Relaxed structures: MgZn3O4

The Mg and Zn atoms of MgZn3O4 were arranged in different patterns on the sites that they share. All patterns used one cell of 16 atoms with 8 of these sites, and the atoms and the lattice relaxed.

MgZn3O4 (Pmn21), relaxed in PBE (VASP):
{"group": "Pmn2_1", "cell": {"a": 3.295, "b": 11.366, "c": 5.275}, "sites": [["Mg", "2a", 0, 0.4589, 0.4965], ["O", "2a", 0, 0.2933, 0.618], ["O", "2a", 0, 0.4614, 0.118], ["O", "2a", 0, 0.7903, 0.6202], ["O", "2a", 0, 0.9588, 0.1209], ["Zn", "2a", 0, 0.2935, 0.0001], ["Zn", "2a", 0, 0.7917, 0.0028], ["Zn", "2a", 0, 0.9576, 0.5022]]}

MgZn3O4 (Pmc21), Pmc21 order with 42% unlike pairs, relaxed in PBE (VASP):
{"group": "Pmc2_1", "cell": {"a": 3.297, "b": 11.37, "c": 5.269}, "sites": [["Mg", "2a", 0, 0.3347, 0.4998], ["O", "2a", 0, 0.1685, 0.6169], ["O", "2a", 0, 0.3342, 0.1207], ["O", "2b", 0.5, 0.0838, 0.119], ["O", "2b", 0.5, 0.4151, 0.6149], ["Zn", "2a", 0, 0.167, 0.9983], ["Zn", "2b", 0.5, 0.0834, 0.5018], ["Zn", "2b", 0.5, 0.4173, 0.9967]]}

MgZn3O4 (Pmc21), Pmc21 order with 33% unlike pairs, relaxed in PBE (VASP):
{"group": "Pmc2_1", "cell": {"a": 3.296, "b": 11.368, "c": 5.27}, "sites": [["Mg", "2a", 0, 0.0851, 0.4973], ["O", "2a", 0, 0.0809, 0.1184], ["O", "2a", 0, 0.4165, 0.6193], ["O", "2b", 0.5, 0.1648, 0.6149], ["O", "2b", 0.5, 0.3325, 0.119], ["Zn", "2a", 0, 0.4162, 0.001], ["Zn", "2b", 0.5, 0.1654, 0.9969], ["Zn", "2b", 0.5, 0.3326, 0.5015]]}
